Relaxed structures: Ge3Si3N8

Biaxial strain was applied to Ge3Si3N8 in the (100) plane. Positive strain is tensile. Indices refer to the conventional cell of the ordered crystal (Pm). On the hexagonal axes of the simpler crystal in which Si and Ge aren't told apart, (100) is of the type {10-10}. The atoms and the rest of the lattice relaxed, so that the only stress is the imposed one.

Ge3Si3N8 (Pm), -0.75% biaxial strain in the (100) plane, relaxed in PBEsol (Quantum ESPRESSO):
{"group": "Pm", "cell": {"a": 7.773, "b": 2.973, "c": 7.847, "beta": 119.27}, "sites": [["Ge", "1a", 0.7681, 0, 0.1687], ["Ge", "1a", 0.8232, 0, 0.5908], ["Ge", "1b", 0.2394, 0.5, 0.8329], ["N", "1a", 0.0394, 0, 0.3387], ["N", "1a", 0.3061, 0, 0.9854], ["N", "1a", 0.6565, 0, 0.3276], ["N", "1a", 0.6589, 0, 0.6972], ["N", "1b", 0.3301, 0.5, 0.303], ["N", "1b", 0.3362, 0.5, 0.6618], ["N", "1b", 0.6968, 0.5, 0.0151], ["N", "1b", 0.9734, 0.5, 0.669], ["Si", "1a", 0.4042, 0, 0.2372], ["Si", "1b", 0.1779, 0.5, 0.4103], ["Si", "1b", 0.5897, 0.5, 0.7621]]}

Ge3Si3N8 (Pm), +0.75% biaxial strain in the (100) plane, relaxed in PBEsol (Quantum ESPRESSO):
{"group": "Pm", "cell": {"a": 7.804, "b": 3.018, "c": 7.857, "beta": 119.49}, "sites": [["Ge", "1a", 0.2263, 0, 0.8242], ["Ge", "1a", 0.5976, 0, 0.768], ["Ge", "1b", 0.4081, 0.5, 0.2395], ["N", "1a", 0.3253, 0, 0.3085], ["N", "1a", 0.3275, 0, 0.6581], ["N", "1a", 0.7069, 0, 0.0405], ["N", "1a", 0.9579, 0, 0.6561], ["N", "1b", 0.0309, 0.5, 0.3317], ["N", "1b", 0.2979, 0.5, 0.9724], ["N", "1b", 0.6756, 0.5, 0.3347], ["N", "1b", 0.6779, 0.5, 0.6951], ["Si", "1a", 0.1692, 0, 0.4072], ["Si", "1b", 0.7734, 0.5, 0.1775], ["Si", "1b", 0.8255, 0.5, 0.5866]]}

Ge3Si3N8 (Pm), +1.5% biaxial strain in the (100) plane, relaxed in PBEsol (Quantum ESPRESSO):
{"group": "Pm", "cell": {"a": 7.783, "b": 3.04, "c": 7.838, "beta": 118.82}, "sites": [["Ge", "1a", 0.2233, 0, 0.8246], ["Ge", "1a", 0.5969, 0, 0.7681], ["Ge", "1b", 0.4088, 0.5, 0.2392], ["N", "1a", 0.3268, 0, 0.6587], ["N", "1a", 0.3273, 0, 0.3093], ["N", "1a", 0.71, 0, 0.041], ["N", "1a", 0.9561, 0, 0.6549], ["N", "1b", 0.0327, 0.5, 0.3325], ["N", "1b", 0.2947, 0.5, 0.9719], ["N", "1b", 0.6762, 0.5, 0.6945], ["N", "1b", 0.6762, 0.5, 0.3341], ["Si", "1a", 0.1703, 0, 0.4085], ["Si", "1b", 0.7763, 0.5, 0.1773], ["Si", "1b", 0.8245, 0.5, 0.5853]]}

Ge3Si3N8 (Pm), +1.5% biaxial strain in the (100) plane, other dimensions held, relaxed in PBEsol (Quantum ESPRESSO):
{"group": "Pm", "cell": {"a": 7.854, "b": 3.04, "c": 7.907, "beta": 119.42}, "sites": [["Ge", "1a", 0.2247, 0, 0.8228], ["Ge", "1a", 0.5977, 0, 0.7693], ["Ge", "1b", 0.4079, 0.5, 0.2378], ["N", "1a", 0.3256, 0, 0.3073], ["N", "1a", 0.3274, 0, 0.6579], ["N", "1a", 0.7084, 0, 0.042], ["N", "1a", 0.9564, 0, 0.6562], ["N", "1b", 0.0322, 0.5, 0.3322], ["N", "1b", 0.2968, 0.5, 0.9708], ["N", "1b", 0.6757, 0.5, 0.335], ["N", "1b", 0.6773, 0.5, 0.6959], ["Si", "1a", 0.1707, 0, 0.4071], ["Si", "1b", 0.7751, 0.5, 0.1789], ["Si", "1b", 0.8241, 0.5, 0.5868]]}
